Crystal record: NbNi2Zn3 (P4/mmm)

The starting structure is a calculated one from the Alexandria database (agm005781456).

Method
We optimised the atoms and lattice with plane-wave r2SCAN in our DFT code, keeping the symmetry. For comparison we relaxed it with the hybrid HSE06 (our DFT code).

Computing times, on virtual CPUs of a shared AMD EPYC server
Method | k-points | One run
r2SCAN (our DFT code) | 12×12×4 | 49 s on 1 CPU
r2SCAN+rVV10 (our DFT code) | 12×12×4 | 38 s on 1 CPU
HSE12s (our DFT code) | 10×10×3 | 84 s on 2 CPUs
HSE06 (our DFT code) | 10×10×3 | 85 s on 2 CPUs
One run is the wall time to compute the 6-atom cell from scratch, at fixed geometry with those k-points, plus any analysis of its bands, orbitals and charges, which differs between methods.

The properties listed below are for a state with no moment on Ni. The plasma energy is the unscreened one, from the bands' slopes on the Fermi surface, which was sampled on a fine grid of its own, and not on the k-mesh. It is not the plasmon's energy, which is shifted by transitions between bands. Among metals that have been measured, Drude fits to optical data mostly come within 10% of such values for simple and noble metals. They are up to about 40% lower for transition metals and their compounds, and lower still for strongly correlated ones. The mean over directions is a root mean square. The product ρλ of resistivity and mean free path follows from the Fermi surface alone, which was sampled on a fine grid of its own, and not on the k-mesh. It assumes one mean free path λ for all electrons, and gives neither ρ nor λ by itself. The smaller it is, the less resistivity a thin film's or wire's surfaces add. As a guide to real films it is rough: among metals that have been measured, fits to resistivity against thickness match it for some, and are larger for most, at times tenfold. The mean over directions is a harmonic one, and can be far from the value in any one direction: here the values in the basal plane and along c differ by a factor of up to 1.6. HSE06 tends to make a metal's bands too wide and its moments too large, so a GGA is often nearer to measurement.

Structure
data_NbNi2Zn3
_symmetry_space_group_name_H-M 'P4/mmm'
_symmetry_Int_Tables_number 123
_cell_length_a 2.845
_cell_length_b 2.845
_cell_length_c 9.627
_cell_angle_alpha 90
_cell_angle_beta 90
_cell_angle_gamma 90
loop_
_atom_site_label
_atom_site_fract_x
_atom_site_fract_y
_atom_site_fract_z
Ni1 0 0 0.3525
Zn1 0.5 0.5 0.5
Zn2 0.5 0.5 0.2023
Nb1 0 0 0

Properties
Formation energy (eV/atom): r2SCAN gives −0.187, HSE06 gives −0.177
Volume per atom (Å³): r2SCAN gives 12.99, HSE06 gives 13.20
Drude plasma energy (mean over directions), in eV: r2SCAN gives 5.21
Resistivity times mean free path, ρλ (mean over directions), in 10⁻¹⁶ Ω m²: r2SCAN gives 10.3

It has no band gap in r2SCAN, and the states at the Fermi level are mainly Ni d and Nb d. It has none in HSE12s or HSE06 either. TM in the program VASP has no result, as its relaxation didn't settle in 14 steps.

Stability
At 0 K, PBEsol in the program VASP finds no imaginary vibration at the zone centre.